Relaxed structures: MgCu3O4

Hydrostatic pressure was applied to MgCu3O4. The atoms and the lattice relaxed at each pressure.

MgCu3O4 (P-43m), at 4 GPa, spin-polarized, relaxed in PBE (Quantum ESPRESSO):
{"group": "P-43m", "cell": {"a": 4.516}, "sites": [["Cu", "3c", 0, 0.5, 0.5], ["Mg", "1a", 0, 0, 0], ["O", "4e", 0.2511, 0.2511, 0.7489]]}

MgCu3O4 (P-43m), at 8 GPa, spin-polarized, relaxed in PBE (Quantum ESPRESSO):
{"group": "P-43m", "cell": {"a": 4.478}, "sites": [["Cu", "3c", 0, 0.5, 0.5], ["Mg", "1a", 0, 0, 0], ["O", "4e", 0.251, 0.251, 0.749]]}

MgCu3O4 (P-43m), at 12 GPa, spin-polarized, relaxed in PBE (Quantum ESPRESSO):
{"group": "P-43m", "cell": {"a": 4.441}, "sites": [["Cu", "3c", 0, 0.5, 0.5], ["Mg", "1a", 0, 0, 0], ["O", "4e", 0.2509, 0.2509, 0.7491]]}

MgCu3O4 (P-43m), at 16 GPa, spin-polarized, relaxed in PBE (Quantum ESPRESSO):
{"group": "P-43m", "cell": {"a": 4.411}, "sites": [["Cu", "3c", 0, 0.5, 0.5], ["Mg", "1a", 0, 0, 0], ["O", "4e", 0.2508, 0.2508, 0.7492]]}
